Cubic Ti2MoAu from first principles

The starting structure is a calculated one from the Alexandria database (agm002190608).

Our DFT code relaxed the cell in r2SCAN, with our DFT code's soft PAW datasets, plane waves to 500 eV, Gaussian smearing of 0.1 eV. That geometry also served for the hybrid HSE06 (our DFT code). A copy was also relaxed with PBEsol (our DFT code) and the machine-learned potential PET-OMAD-S.

Computing times, on virtual CPUs of a shared AMD EPYC server
Method | k-points | One run
r2SCAN (our DFT code) | 11×11×11 | 24 s on 1 CPU
r2SCAN (VASP) | 11×11×11 | not given
PBEsol (our DFT code) | 11×11×11 | 19 s on 1 CPU
r2SCAN+SOC (our DFT code) | 11×11×11 | 45 s on 1 CPU
TM (VASP) | 11×11×11 | not given
HSE06 (our DFT code) | 10×10×10 | 37 s on 6 CPUs
HISS (our DFT code) | 10×10×10 | 50 s on 6 CPUs
PET-OMAD-S | n/a | under 1 s on 1 CPU
One run is the wall time to compute the 4-atom cell from scratch, at fixed geometry with those k-points, plus any analysis of its bands, orbitals and charges, which differs between methods.

The Fermi velocity is from interpolated bands, which at times puts it 10 to 20% too low. HSE06 tends to make a metal's bands too wide and its moments too large, so a GGA is often nearer to measurement. The density of states is a broadened average over interpolated bands, and can be 20% or more from the value at the Fermi level itself.

The crystal is cubic (Fm-3m). Its primitive cell in fractional coordinates:
a, b, c = 4.489, 4.489, 4.489 Å; α, β, γ = 60°, 60°, 60°
Ti 0.25 0.25 0.25
Ti 0.75 0.75 0.75
Mo 0 0 0
Au 0.5 0.5 0.5

Property | r2SCAN | HSE06 | PBEsol | PET-OMAD-S
Formation energy (eV/atom) | −0.304 | n/a | −0.310 | −0.311
Volume per atom (Å³) | 16.00 | n/a | 15.63 | 15.61
Bulk modulus (GPa) | n/a | n/a | 185 | 174
Density of states at E_F (states/eV per atom) | 0.92 | 0.77 | 0.95 | n/a
Shear modulus (GPa) | n/a | n/a | 64 | 60
Debye temperature from elasticity (K) | n/a | n/a | 334 | 321
Highest phonon at Γ (cm⁻¹) | n/a | n/a | 238 | 242
Mean Fermi velocity (10⁵ m/s) | 3.2 | 3.8 | 3.1 | n/a

It has no band gap in r2SCAN, and the states at the Fermi level are mainly Ti d. It has none in HSE06 or HISS either. The force field EAM disagrees on the shear modulus, giving 36 GPa.

At 0 K, PBEsol finds no imaginary vibration at the zone centre.